Computed properties of LaInZnSn (Pmmm)

This crystal was modelled from LaInGaSn (Pmmm) by replacing Ga by Zn.

r2SCAN: meta-GGA DFT (our DFT code), gave the structure
PBEsol: plane-wave DFT (our DFT code), relaxed for itself

Computing times, on virtual CPUs of a shared AMD EPYC server
Method | k-points | One run
r2SCAN (our DFT code) | 9×8×8 | 51 s on 1 CPU
r2SCAN (VASP) | 9×8×8 | not given
PBEsol (our DFT code) | 9×8×8 | 40 s on 1 CPU
SCAN+rVV10 (VASP) | 9×8×8 | not given
r2SCAN+SOC (our DFT code) | 9×8×8 | 64 s on 2 CPUs
HSE06 (our DFT code) | 7×7×7 | 38 s on 4 CPUs
HISS+SOC (our DFT code) | 7×7×7 | 2.1 min on 12 CPUs
One run is the wall time to compute the 4-atom cell from scratch, at fixed geometry with those k-points, plus any analysis of its bands, orbitals and charges, which differs between methods.

A machine-learned potential finds that this structure, once disturbed, distorts and gains at least 16 meV per atom. The plasma energy is the unscreened one, from the bands' slopes on the Fermi surface, which was sampled on a fine grid of its own, and not on the k-mesh. It is not the plasmon's energy, which is shifted by transitions between bands. Among metals that have been measured, Drude fits to optical data mostly come within 10% of such values for simple and noble metals. They are up to about 40% lower for transition metals and their compounds, and lower still for strongly correlated ones. The mean over directions is a root mean square. The product ρλ of resistivity and mean free path follows from the Fermi surface alone, which was sampled on a fine grid of its own, and not on the k-mesh. It assumes one mean free path λ for all electrons, and gives neither ρ nor λ by itself. The smaller it is, the less resistivity a thin film's or wire's surfaces add. As a guide to real films it is rough: among metals that have been measured, fits to resistivity against thickness match it for some, and are larger for most, at times tenfold. The mean over directions is a harmonic one.

data_LaInZnSn
_symmetry_space_group_name_H-M 'Pmmm'
_symmetry_Int_Tables_number 47
_cell_length_a 4.57
_cell_length_b 4.675
_cell_length_c 4.765
_cell_angle_alpha 90
_cell_angle_beta 90
_cell_angle_gamma 90
loop_
_atom_site_label
_atom_site_fract_x
_atom_site_fract_y
_atom_site_fract_z
Zn1 0.5 0 0.5
In1 0 0.5 0.5
Sn1 0.5 0.5 0
La1 0 0 0

At 0 K, PBEsol finds no imaginary vibration at the zone centre, though the machine-learned potential PET-OMAD-S finds a vibration that is very soft or unstable.

Property | Method and value
Formation energy (eV/atom) | r2SCAN gives −0.472, PBEsol gives −0.465
Volume per atom (Å³) | r2SCAN gives 25.45, PBEsol gives 24.45
Drude plasma energy (mean over directions), in eV | r2SCAN gives 5.75, PBEsol gives 5.63
Resistivity times mean free path, ρλ (mean over directions), in 10⁻¹⁶ Ω m² | r2SCAN gives 12.8, PBEsol gives 12.5

It has no band gap in r2SCAN. It has none in HSE06 or HISS+SOC either.